Relaxed structures: ZnO

The amount of N in ZnO was varied, by putting it in place of one O atom in cells of 36, 16 and 8 atoms. In each cell the atoms and the lattice relaxed.

N substituting for O in ZnO (P63mc), 5.56% N, spin-polarized, relaxed in PBEsol (Quantum ESPRESSO):
{"group": "R3m", "cell": {"a": 9.672, "c": 15.705}, "sites": [["N", "3a", 0, 0, 0.404], ["O", "3a", 0, 0, 0.0698], ["O", "3a", 0, 0, 0.7374], ["O", "9b", 0.1094, 0.5547, 0.2385], ["O", "9b", 0.1105, 0.5553, 0.571], ["O", "9b", 0.1109, 0.2217, 0.2356], ["O", "18c", 0.0014, 0.3341, 0.4044], ["Zn", "3a", 0, 0, 0.2817], ["Zn", "3a", 0, 0, 0.6109], ["Zn", "3a", 0, 0, 0.9442], ["Zn", "9b", 0.1084, 0.2169, 0.4451], ["Zn", "9b", 0.1109, 0.5554, 0.7771], ["Zn", "9b", 0.111, 0.2219, 0.7786], ["Zn", "18c", 0.0009, 0.3323, 0.2783]]}

N substituting for O in ZnO (P63mc), 12.5% N, spin-polarized, relaxed in PBEsol (Quantum ESPRESSO):
16
Lattice="-3.2212 0.0031 -5.2452 3.2212 0.0031 -5.2452 3.2212 -5.5677 0.0033" pbc="T T T"
O 3.231 -3.706 -8.515
O 1.611 -0.923 -8.533
Zn 1.611 -4.625 -7.868
Zn 0.015 -1.854 -7.853
O 1.611 -4.621 -5.886
N 4.832 -4.637 -5.881
O 0.017 -1.855 -5.871
O 3.204 -1.855 -5.871
Zn -1.611 -0.922 -5.261
Zn -0.033 -3.731 -5.245
Zn 3.254 -3.731 -5.245
Zn 1.611 -0.88 -5.218
O 3.211 -3.709 -3.269
O 1.611 -0.94 -3.232
Zn 1.611 -4.642 -2.561
Zn -0.015 -1.857 -2.608

N substituting for O in ZnO (P63mc), 25% N, relaxed in PBEsol (Quantum ESPRESSO):
8
Lattice="3.1913 0 0 -1.5957 2.7638 0 0 0 10.6012" pbc="T T T"
Zn 0 1.843 0.016
O 0 1.843 1.963
Zn 1.596 0.921 2.713
N 1.596 0.921 4.662
Zn 0 1.843 5.309
O 0 1.843 7.307
Zn 1.596 0.921 7.967
O 1.596 0.921 9.931
